Relaxed structures: Pb3Sn3Se2Te4

In Pb3Sn3Se2Te4, every Pb atom was replaced by Ge or Cd. Each began in the structure of Pb3Sn3Se2Te4, and the atoms and the lattice relaxed within its symmetry.

Pb3Sn3Se2Te4 (C2/m), relaxed in r2SCAN+SOC (our DFT code):
{"group": "C2/m", "cell": {"a": 19.631, "b": 4.457, "c": 9.045, "beta": 104.33}, "sites": [["Pb", "2c", 0, 0, 0.5], ["Pb", "4i", 0.1723, 0.5, 0.8341], ["Se", "4i", 0.1594, 0, 0.0979], ["Sn", "2a", 0, 0, 0], ["Sn", "4i", 0.1646, 0.5, 0.3065], ["Te", "4i", 0.0037, 0.5, 0.7576], ["Te", "4i", 0.1703, 0, 0.5875]]}

Pb3Sn3Se2Te4 (C2/m), relaxed in MS-B86bl (VASP):
{"group": "C2/m", "cell": {"a": 19.537, "b": 4.469, "c": 8.971, "beta": 103.66}, "sites": [["Pb", "2c", 0, 0, 0.5], ["Pb", "4i", 0.1715, 0.5, 0.8387], ["Se", "4i", 0.1615, 0, 0.0907], ["Sn", "2a", 0, 0, 0], ["Sn", "4i", 0.1653, 0.5, 0.3127], ["Te", "4i", 0.0027, 0.5, 0.7562], ["Te", "4i", 0.1697, 0, 0.5815]]}

Pb3Sn3Se2Te4 (C2/m), relaxed in HISS (our DFT code):
{"group": "C2/m", "cell": {"a": 19.562, "b": 4.445, "c": 9.017, "beta": 104.11}, "sites": [["Pb", "2c", 0, 0, 0.5], ["Pb", "4i", 0.1713, 0.5, 0.8344], ["Se", "4i", 0.1605, 0, 0.0973], ["Sn", "2a", 0, 0, 0], ["Sn", "4i", 0.1656, 0.5, 0.3064], ["Te", "4i", 0.0037, 0.5, 0.7566], ["Te", "4i", 0.17, 0, 0.5889]]}

Pb3Sn3Se2Te4 (C2/m), relaxed in LDA (CP2K):
{"group": "C2/m", "cell": {"a": 19.109, "b": 4.371, "c": 8.759, "beta": 103.71}, "sites": [["Pb", "2c", 0, 0, 0.5], ["Pb", "4i", 0.1724, 0.5, 0.8458], ["Se", "4i", 0.1617, 0, 0.0885], ["Sn", "2a", 0, 0, 0], ["Sn", "4i", 0.1659, 0.5, 0.3163], ["Te", "4i", 0.0033, 0.5, 0.7553], ["Te", "4i", 0.1692, 0, 0.5826]]}

Ge3Sn3Se2Te4 (C2/m), unstable to distortion according to a learned potential, relaxed in PBEsol (our DFT code):
{"group": "C2/m", "cell": {"a": 18.506, "b": 4.228, "c": 8.477, "beta": 103.91}, "sites": [["Ge", "2c", 0, 0, 0.5], ["Ge", "4i", 0.1715, 0.5, 0.8409], ["Se", "4i", 0.1681, 0, 0.0722], ["Sn", "2a", 0, 0, 0], ["Sn", "4i", 0.1665, 0.5, 0.3121], ["Te", "4i", 0.0078, 0.5, 0.7409], ["Te", "4i", 0.1637, 0, 0.5925]]}

Ge3Sn3Se2Te4 (C2/m), unstable to distortion according to a learned potential, relaxed in HSE06 (our DFT code):
{"group": "C2/m", "cell": {"a": 18.91, "b": 4.251, "c": 8.742, "beta": 104.67}, "sites": [["Ge", "2c", 0, 0, 0.5], ["Ge", "4i", 0.1645, 0.5, 0.8195], ["Se", "4i", 0.1643, 0, 0.0828], ["Sn", "2a", 0, 0, 0], ["Sn", "4i", 0.168, 0.5, 0.2955], ["Te", "4i", 0.0067, 0.5, 0.739], ["Te", "4i", 0.1623, 0, 0.5983]]}

Ge3Sn3Se2Te4 (C2/m), unstable to distortion according to a learned potential, relaxed in HISS (our DFT code):
{"group": "C2/m", "cell": {"a": 19.01, "b": 4.232, "c": 8.803, "beta": 105.12}, "sites": [["Ge", "2c", 0, 0, 0.5], ["Ge", "4i", 0.1615, 0.5, 0.8168], ["Se", "4i", 0.1627, 0, 0.0878], ["Sn", "2a", 0, 0, 0], ["Sn", "4i", 0.1691, 0.5, 0.2945], ["Te", "4i", 0.0061, 0.5, 0.7387], ["Te", "4i", 0.1615, 0, 0.6026]]}

Ge3Sn3Se2Te4 (C2/m), unstable to distortion according to a learned potential, relaxed in LDA (CP2K):
{"group": "C2/m", "cell": {"a": 18.397, "b": 4.206, "c": 8.428, "beta": 103.83}, "sites": [["Ge", "2c", 0, 0, 0.5], ["Ge", "4i", 0.1717, 0.5, 0.8412], ["Se", "4i", 0.168, 0, 0.0733], ["Sn", "2a", 0, 0, 0], ["Sn", "4i", 0.1667, 0.5, 0.3119], ["Te", "4i", 0.0074, 0.5, 0.7419], ["Te", "4i", 0.1641, 0, 0.5925]]}

Cd3Sn3Se2Te4 (C2/m), relaxed in PBEsol (our DFT code):
{"group": "C2/m", "cell": {"a": 18.549, "b": 4.276, "c": 8.494, "beta": 102.66}, "sites": [["Cd", "2c", 0, 0, 0.5], ["Cd", "4i", 0.1742, 0.5, 0.8509], ["Se", "4i", 0.1687, 0, 0.0706], ["Sn", "2a", 0, 0, 0], ["Sn", "4i", 0.1669, 0.5, 0.3224], ["Te", "4i", 0.0071, 0.5, 0.745], ["Te", "4i", 0.165, 0, 0.5887]]}

Cd3Sn3Se2Te4 (C2/m), relaxed in r2SCAN+SOC (our DFT code):
{"group": "C2/m", "cell": {"a": 18.766, "b": 4.345, "c": 8.643, "beta": 102.95}, "sites": [["Cd", "2c", 0, 0, 0.5], ["Cd", "4i", 0.1739, 0.5, 0.86], ["Se", "4i", 0.1702, 0, 0.0713], ["Sn", "2a", 0, 0, 0], ["Sn", "4i", 0.1675, 0.5, 0.33], ["Te", "4i", 0.0085, 0.5, 0.7457], ["Te", "4i", 0.1656, 0, 0.5878]]}

Cd3Sn3Se2Te4 (C2/m), relaxed in MS-B86bl (VASP):
{"group": "C2/m", "cell": {"a": 18.773, "b": 4.325, "c": 8.599, "beta": 102.75}, "sites": [["Cd", "2c", 0, 0, 0.5], ["Cd", "4i", 0.173, 0.5, 0.8452], ["Se", "4i", 0.1689, 0, 0.0701], ["Sn", "2a", 0, 0, 0], ["Sn", "4i", 0.1674, 0.5, 0.3192], ["Te", "4i", 0.0063, 0.5, 0.7453], ["Te", "4i", 0.1651, 0, 0.5862]]}

Cd3Sn3Se2Te4 (C2/m), relaxed in HSE06 (our DFT code):
{"group": "C2/m", "cell": {"a": 18.682, "b": 4.354, "c": 8.663, "beta": 102.78}, "sites": [["Cd", "2c", 0, 0, 0.5], ["Cd", "4i", 0.1737, 0.5, 0.866], ["Se", "4i", 0.1706, 0, 0.0723], ["Sn", "2a", 0, 0, 0], ["Sn", "4i", 0.1675, 0.5, 0.3341], ["Te", "4i", 0.0095, 0.5, 0.7456], ["Te", "4i", 0.1653, 0, 0.5866]]}

Cd3Sn3Se2Te4 (C2/m), relaxed in HISS (our DFT code):
{"group": "C2/m", "cell": {"a": 18.566, "b": 4.358, "c": 8.748, "beta": 103.02}, "sites": [["Cd", "2c", 0, 0, 0.5], ["Cd", "4i", 0.1732, 0.5, 0.8792], ["Se", "4i", 0.1719, 0, 0.0733], ["Sn", "2a", 0, 0, 0], ["Sn", "4i", 0.1675, 0.5, 0.3423], ["Te", "4i", 0.0113, 0.5, 0.7463], ["Te", "4i", 0.165, 0, 0.5831]]}

Cd3Sn3Se2Te4 (C2/m), relaxed in LDA (CP2K):
{"group": "C2/m", "cell": {"a": 18.439, "b": 4.25, "c": 8.441, "beta": 102.66}, "sites": [["Cd", "2c", 0, 0, 0.5], ["Cd", "4i", 0.1739, 0.5, 0.8506], ["Se", "4i", 0.1685, 0, 0.0717], ["Sn", "2a", 0, 0, 0], ["Sn", "4i", 0.167, 0.5, 0.3222], ["Te", "4i", 0.0065, 0.5, 0.7458], ["Te", "4i", 0.1652, 0, 0.5883]]}

Cd3Sn3Se2Te4 (C2/m), held on the lattice of Pb3Sn3Se2Te4, relaxed in r2SCAN (our DFT code):
{"group": "C2/m", "cell": {"a": 19.614, "b": 4.472, "c": 9.008, "beta": 103.94}, "sites": [["Cd", "2c", 0, 0, 0.5], ["Cd", "4i", 0.1727, 0.5, 0.8906], ["Se", "4i", 0.1731, 0, 0.066], ["Sn", "2a", 0, 0, 0], ["Sn", "4i", 0.1696, 0.5, 0.3493], ["Te", "4i", 0.0123, 0.5, 0.7453], ["Te", "4i", 0.1667, 0, 0.5784]]}

Cd3Sn3Se2Te4 (C2/m), held on the lattice of Pb3Sn3Se2Te4, relaxed in PBEsol (our DFT code):
{"group": "C2/m", "cell": {"a": 19.313, "b": 4.418, "c": 8.848, "beta": 103.64}, "sites": [["Cd", "2c", 0, 0, 0.5], ["Cd", "4i", 0.1734, 0.5, 0.8772], ["Se", "4i", 0.1718, 0, 0.0676], ["Sn", "2a", 0, 0, 0], ["Sn", "4i", 0.1687, 0.5, 0.341], ["Te", "4i", 0.0105, 0.5, 0.7449], ["Te", "4i", 0.166, 0, 0.583]]}

Cd3Sn3Se2Te4 (C2/m), held on the lattice of Pb3Sn3Se2Te4, relaxed in HSE06 (our DFT code):
{"group": "C2/m", "cell": {"a": 19.571, "b": 4.461, "c": 8.995, "beta": 103.86}, "sites": [["Cd", "2c", 0, 0, 0.5], ["Cd", "4i", 0.1717, 0.5, 0.8933], ["Se", "4i", 0.173, 0, 0.0675], ["Sn", "2a", 0, 0, 0], ["Sn", "4i", 0.1702, 0.5, 0.3493], ["Te", "4i", 0.0127, 0.5, 0.7448], ["Te", "4i", 0.1664, 0, 0.577]]}

Cd3Sn3Se2Te4 (C2/m), held on the lattice of Pb3Sn3Se2Te4, relaxed in HISS (our DFT code):
{"group": "C2/m", "cell": {"a": 19.562, "b": 4.446, "c": 9.011, "beta": 104.09}, "sites": [["Cd", "2c", 0, 0, 0.5], ["Cd", "4i", 0.1714, 0.5, 0.8964], ["Se", "4i", 0.1736, 0, 0.0669], ["Sn", "2a", 0, 0, 0], ["Sn", "4i", 0.1709, 0.5, 0.3503], ["Te", "4i", 0.0138, 0.5, 0.7445], ["Te", "4i", 0.1667, 0, 0.5747]]}

Cd3Sn3Se2Te4 (C2/m), held on the lattice of Pb3Sn3Se2Te4, relaxed in LDA (CP2K):
{"group": "C2/m", "cell": {"a": 19.112, "b": 4.37, "c": 8.754, "beta": 103.69}, "sites": [["Cd", "2c", 0, 0, 0.5], ["Cd", "4i", 0.1734, 0.5, 0.8704], ["Se", "4i", 0.1711, 0, 0.0682], ["Sn", "2a", 0, 0, 0], ["Sn", "4i", 0.1684, 0.5, 0.3371], ["Te", "4i", 0.0097, 0.5, 0.7454], ["Te", "4i", 0.1663, 0, 0.5837]]}
